Relaxed structures: CaInF6

In CaInF6, every Ca atom was replaced by Mg or Sr. Each began in the structure of CaInF6, and the atoms and the lattice relaxed within its symmetry.

CaInF6 (Fm-3m), relaxed in LDA (Quantum ESPRESSO):
{"group": "Fm-3m", "cell": {"a": 8.46}, "sites": [["Ca", "4a", 0, 0, 0], ["F", "24e", 0, 0, 0.2589], ["In", "4b", 0, 0, 0.5]]}

CaInF6 (Fm-3m), relaxed in HSE06 (our DFT code):
{"group": "Fm-3m", "cell": {"a": 8.649}, "sites": [["Ca", "4a", 0, 0, 0], ["F", "24e", 0, 0, 0.2605], ["In", "4b", 0, 0, 0.5]]}

MgInF6 (Fm-3m), relaxed in PBEsol (our DFT code):
{"group": "Fm-3m", "cell": {"a": 8.084}, "sites": [["F", "24e", 0, 0, 0.2437], ["In", "4b", 0, 0, 0.5], ["Mg", "4a", 0, 0, 0]]}

MgInF6 (Fm-3m), relaxed in LDA (Quantum ESPRESSO):
{"group": "Fm-3m", "cell": {"a": 7.942}, "sites": [["F", "24e", 0, 0, 0.2431], ["In", "4b", 0, 0, 0.5], ["Mg", "4a", 0, 0, 0]]}

MgInF6 (Fm-3m), relaxed in HSE06 (our DFT code):
{"group": "Fm-3m", "cell": {"a": 8.079}, "sites": [["F", "24e", 0, 0, 0.2438], ["In", "4b", 0, 0, 0.5], ["Mg", "4a", 0, 0, 0]]}

SrInF6 (Fm-3m), relaxed in PBEsol (our DFT code):
{"group": "Fm-3m", "cell": {"a": 8.934}, "sites": [["F", "24e", 0, 0, 0.2679], ["In", "4b", 0, 0, 0.5], ["Sr", "4a", 0, 0, 0]]}

SrInF6 (Fm-3m), relaxed in LDA (Quantum ESPRESSO):
{"group": "Fm-3m", "cell": {"a": 8.751}, "sites": [["F", "24e", 0, 0, 0.2675], ["In", "4b", 0, 0, 0.5], ["Sr", "4a", 0, 0, 0]]}

SrInF6 (Fm-3m), relaxed in HSE06 (our DFT code):
{"group": "Fm-3m", "cell": {"a": 8.975}, "sites": [["F", "24e", 0, 0, 0.2692], ["In", "4b", 0, 0, 0.5], ["Sr", "4a", 0, 0, 0]]}

SrInF6 (Fm-3m), held on the lattice of CaInF6, relaxed in r2SCAN (our DFT code):
{"group": "Fm-3m", "cell": {"a": 8.624}, "sites": [["F", "24e", 0, 0, 0.2664], ["In", "4b", 0, 0, 0.5], ["Sr", "4a", 0, 0, 0]]}

SrInF6 (Fm-3m), held on the lattice of CaInF6, relaxed in PBEsol (our DFT code):
{"group": "Fm-3m", "cell": {"a": 8.616}, "sites": [["F", "24e", 0, 0, 0.2653], ["In", "4b", 0, 0, 0.5], ["Sr", "4a", 0, 0, 0]]}

SrInF6 (Fm-3m), held on the lattice of CaInF6, relaxed in LDA (Quantum ESPRESSO):
{"group": "Fm-3m", "cell": {"a": 8.461}, "sites": [["F", "24e", 0, 0, 0.2654], ["In", "4b", 0, 0, 0.5], ["Sr", "4a", 0, 0, 0]]}

SrInF6 (Fm-3m), held on the lattice of CaInF6, relaxed in HSE06 (our DFT code):
{"group": "Fm-3m", "cell": {"a": 8.649}, "sites": [["F", "24e", 0, 0, 0.267], ["In", "4b", 0, 0, 0.5], ["Sr", "4a", 0, 0, 0]]}
